Relaxed structures: Ti3WIrCu5

Hydrostatic pressure was applied to Ti3WIrCu5. The atoms and the lattice relaxed at each pressure.

Ti3WIrCu5 (Amm2), unstable to distortion according to a learned potential, relaxed in PBEsol (Quantum ESPRESSO):
{"group": "Amm2", "cell": {"a": 4.381, "b": 4.36, "c": 14.051}, "sites": [["Cu", "2a", 0, 0, 0.0024], ["Cu", "2a", 0, 0, 0.2064], ["Cu", "2a", 0, 0, 0.7936], ["Cu", "2b", 0.5, 0, 0.2916], ["Cu", "2b", 0.5, 0, 0.7056], ["Ir", "2b", 0.5, 0, 0.5024], ["Ti", "2a", 0, 0, 0.6031], ["Ti", "2b", 0.5, 0, 0.1051], ["Ti", "2b", 0.5, 0, 0.8935], ["W", "2a", 0, 0, 0.3963]]}

Ti3WIrCu5 (Amm2), unstable to distortion according to a learned potential, relaxed in BLYP (VASP):
{"group": "Amm2", "cell": {"a": 4.547, "b": 4.513, "c": 14.333}, "sites": [["Cu", "2a", 0, 0, 0.0025], ["Cu", "2a", 0, 0, 0.2056], ["Cu", "2a", 0, 0, 0.7953], ["Cu", "2b", 0.5, 0, 0.2918], ["Cu", "2b", 0.5, 0, 0.7054], ["Ir", "2b", 0.5, 0, 0.5024], ["Ti", "2a", 0, 0, 0.6011], ["Ti", "2b", 0.5, 0, 0.1045], ["Ti", "2b", 0.5, 0, 0.8938], ["W", "2a", 0, 0, 0.3976]]}

Ti3WIrCu5 (Amm2), unstable to distortion according to a learned potential, relaxed in LDA (SIESTA):
{"group": "Amm2", "cell": {"a": 4.346, "b": 4.32, "c": 13.934}, "sites": [["Cu", "2a", 0, 0, 0.0028], ["Cu", "2a", 0, 0, 0.2062], ["Cu", "2a", 0, 0, 0.7933], ["Cu", "2b", 0.5, 0, 0.2911], ["Cu", "2b", 0.5, 0, 0.7059], ["Ir", "2b", 0.5, 0, 0.5025], ["Ti", "2a", 0, 0, 0.6036], ["Ti", "2b", 0.5, 0, 0.1054], ["Ti", "2b", 0.5, 0, 0.8933], ["W", "2a", 0, 0, 0.3959]]}

Ti3WIrCu5 (Amm2), at 2 GPa, relaxed in r2SCAN (VASP):
{"group": "Amm2", "cell": {"a": 4.381, "b": 4.365, "c": 14.201}, "sites": [["Cu", "2a", 0, 0, 0.0019], ["Cu", "2a", 0, 0, 0.207], ["Cu", "2a", 0, 0, 0.7931], ["Cu", "2b", 0.5, 0, 0.2912], ["Cu", "2b", 0.5, 0, 0.706], ["Ir", "2b", 0.5, 0, 0.5032], ["Ti", "2a", 0, 0, 0.6032], ["Ti", "2b", 0.5, 0, 0.1054], ["Ti", "2b", 0.5, 0, 0.893], ["W", "2a", 0, 0, 0.3961]]}

Ti3WIrCu5 (Amm2), at 2 GPa, relaxed in PBEsol (Quantum ESPRESSO):
{"group": "Amm2", "cell": {"a": 4.366, "b": 4.345, "c": 14.019}, "sites": [["Cu", "2a", 0, 0, 0.0024], ["Cu", "2a", 0, 0, 0.2063], ["Cu", "2a", 0, 0, 0.7934], ["Cu", "2b", 0.5, 0, 0.2915], ["Cu", "2b", 0.5, 0, 0.7056], ["Ir", "2b", 0.5, 0, 0.5026], ["Ti", "2a", 0, 0, 0.6033], ["Ti", "2b", 0.5, 0, 0.1052], ["Ti", "2b", 0.5, 0, 0.8934], ["W", "2a", 0, 0, 0.3962]]}

Ti3WIrCu5 (Amm2), at 2 GPa, relaxed in LDA (SIESTA):
{"group": "Amm2", "cell": {"a": 4.33, "b": 4.304, "c": 13.911}, "sites": [["Cu", "2a", 0, 0, 0.0029], ["Cu", "2a", 0, 0, 0.206], ["Cu", "2a", 0, 0, 0.7931], ["Cu", "2b", 0.5, 0, 0.2909], ["Cu", "2b", 0.5, 0, 0.7059], ["Ir", "2b", 0.5, 0, 0.5027], ["Ti", "2a", 0, 0, 0.6038], ["Ti", "2b", 0.5, 0, 0.1055], ["Ti", "2b", 0.5, 0, 0.8933], ["W", "2a", 0, 0, 0.3957]]}

Ti3WIrCu5 (Amm2), at 4 GPa, relaxed in r2SCAN (VASP):
{"group": "Amm2", "cell": {"a": 4.364, "b": 4.348, "c": 14.167}, "sites": [["Cu", "2a", 0, 0, 0.0021], ["Cu", "2a", 0, 0, 0.2068], ["Cu", "2a", 0, 0, 0.7929], ["Cu", "2b", 0.5, 0, 0.291], ["Cu", "2b", 0.5, 0, 0.7061], ["Ir", "2b", 0.5, 0, 0.5034], ["Ti", "2a", 0, 0, 0.6034], ["Ti", "2b", 0.5, 0, 0.1055], ["Ti", "2b", 0.5, 0, 0.893], ["W", "2a", 0, 0, 0.3959]]}

Ti3WIrCu5 (Amm2), at 4 GPa, relaxed in PBEsol (Quantum ESPRESSO):
{"group": "Amm2", "cell": {"a": 4.35, "b": 4.328, "c": 13.984}, "sites": [["Cu", "2a", 0, 0, 0.0026], ["Cu", "2a", 0, 0, 0.2061], ["Cu", "2a", 0, 0, 0.7932], ["Cu", "2b", 0.5, 0, 0.2914], ["Cu", "2b", 0.5, 0, 0.7057], ["Ir", "2b", 0.5, 0, 0.5027], ["Ti", "2a", 0, 0, 0.6034], ["Ti", "2b", 0.5, 0, 0.1053], ["Ti", "2b", 0.5, 0, 0.8934], ["W", "2a", 0, 0, 0.396]]}

Ti3WIrCu5 (Amm2), at 4 GPa, relaxed in LDA (SIESTA):
{"group": "Amm2", "cell": {"a": 4.313, "b": 4.288, "c": 13.888}, "sites": [["Cu", "2a", 0, 0, 0.0031], ["Cu", "2a", 0, 0, 0.2059], ["Cu", "2a", 0, 0, 0.7929], ["Cu", "2b", 0.5, 0, 0.2908], ["Cu", "2b", 0.5, 0, 0.706], ["Ir", "2b", 0.5, 0, 0.5029], ["Ti", "2a", 0, 0, 0.604], ["Ti", "2b", 0.5, 0, 0.1056], ["Ti", "2b", 0.5, 0, 0.8932], ["W", "2a", 0, 0, 0.3955]]}

Ti3WIrCu5 (Amm2), at 6 GPa, relaxed in r2SCAN (VASP):
{"group": "Amm2", "cell": {"a": 4.349, "b": 4.332, "c": 14.133}, "sites": [["Cu", "2a", 0, 0, 0.0022], ["Cu", "2a", 0, 0, 0.2067], ["Cu", "2a", 0, 0, 0.7927], ["Cu", "2b", 0.5, 0, 0.2909], ["Cu", "2b", 0.5, 0, 0.7061], ["Ir", "2b", 0.5, 0, 0.5035], ["Ti", "2a", 0, 0, 0.6036], ["Ti", "2b", 0.5, 0, 0.1056], ["Ti", "2b", 0.5, 0, 0.893], ["W", "2a", 0, 0, 0.3957]]}

Ti3WIrCu5 (Amm2), at 6 GPa, relaxed in PBEsol (Quantum ESPRESSO):
{"group": "Amm2", "cell": {"a": 4.333, "b": 4.312, "c": 13.959}, "sites": [["Cu", "2a", 0, 0, 0.0027], ["Cu", "2a", 0, 0, 0.206], ["Cu", "2a", 0, 0, 0.793], ["Cu", "2b", 0.5, 0, 0.2912], ["Cu", "2b", 0.5, 0, 0.7058], ["Ir", "2b", 0.5, 0, 0.5029], ["Ti", "2a", 0, 0, 0.6037], ["Ti", "2b", 0.5, 0, 0.1054], ["Ti", "2b", 0.5, 0, 0.8934], ["W", "2a", 0, 0, 0.3959]]}

Ti3WIrCu5 (Amm2), at 6 GPa, relaxed in LDA (SIESTA):
{"group": "Amm2", "cell": {"a": 4.298, "b": 4.273, "c": 13.867}, "sites": [["Cu", "2a", 0, 0, 0.0032], ["Cu", "2a", 0, 0, 0.2057], ["Cu", "2a", 0, 0, 0.7927], ["Cu", "2b", 0.5, 0, 0.2907], ["Cu", "2b", 0.5, 0, 0.706], ["Ir", "2b", 0.5, 0, 0.5032], ["Ti", "2a", 0, 0, 0.6042], ["Ti", "2b", 0.5, 0, 0.1057], ["Ti", "2b", 0.5, 0, 0.8932], ["W", "2a", 0, 0, 0.3954]]}

Ti3WIrCu5 (Amm2), at 8 GPa, relaxed in r2SCAN (VASP):
{"group": "Amm2", "cell": {"a": 4.334, "b": 4.316, "c": 14.101}, "sites": [["Cu", "2a", 0, 0, 0.0024], ["Cu", "2a", 0, 0, 0.2066], ["Cu", "2a", 0, 0, 0.7925], ["Cu", "2b", 0.5, 0, 0.2908], ["Cu", "2b", 0.5, 0, 0.7062], ["Ir", "2b", 0.5, 0, 0.5036], ["Ti", "2a", 0, 0, 0.6038], ["Ti", "2b", 0.5, 0, 0.1057], ["Ti", "2b", 0.5, 0, 0.8929], ["W", "2a", 0, 0, 0.3956]]}

Ti3WIrCu5 (Amm2), at 8 GPa, relaxed in PBEsol (Quantum ESPRESSO):
{"group": "Amm2", "cell": {"a": 4.317, "b": 4.295, "c": 13.935}, "sites": [["Cu", "2a", 0, 0, 0.0029], ["Cu", "2a", 0, 0, 0.2059], ["Cu", "2a", 0, 0, 0.7928], ["Cu", "2b", 0.5, 0, 0.2911], ["Cu", "2b", 0.5, 0, 0.7059], ["Ir", "2b", 0.5, 0, 0.5031], ["Ti", "2a", 0, 0, 0.6039], ["Ti", "2b", 0.5, 0, 0.1055], ["Ti", "2b", 0.5, 0, 0.8933], ["W", "2a", 0, 0, 0.3957]]}

Ti3WIrCu5 (Amm2), at 8 GPa, relaxed in BLYP (VASP):
{"group": "Amm2", "cell": {"a": 4.455, "b": 4.427, "c": 14.199}, "sites": [["Cu", "2a", 0, 0, 0.0029], ["Cu", "2a", 0, 0, 0.2051], ["Cu", "2a", 0, 0, 0.7941], ["Cu", "2b", 0.5, 0, 0.2911], ["Cu", "2b", 0.5, 0, 0.7059], ["Ir", "2b", 0.5, 0, 0.5034], ["Ti", "2a", 0, 0, 0.6026], ["Ti", "2b", 0.5, 0, 0.105], ["Ti", "2b", 0.5, 0, 0.8935], ["W", "2a", 0, 0, 0.3964]]}

Ti3WIrCu5 (Amm2), at 8 GPa, relaxed in LDA (SIESTA):
{"group": "Amm2", "cell": {"a": 4.283, "b": 4.259, "c": 13.848}, "sites": [["Cu", "2a", 0, 0, 0.0033], ["Cu", "2a", 0, 0, 0.2056], ["Cu", "2a", 0, 0, 0.7925], ["Cu", "2b", 0.5, 0, 0.2906], ["Cu", "2b", 0.5, 0, 0.7061], ["Ir", "2b", 0.5, 0, 0.5034], ["Ti", "2a", 0, 0, 0.6044], ["Ti", "2b", 0.5, 0, 0.1058], ["Ti", "2b", 0.5, 0, 0.8932], ["W", "2a", 0, 0, 0.3952]]}
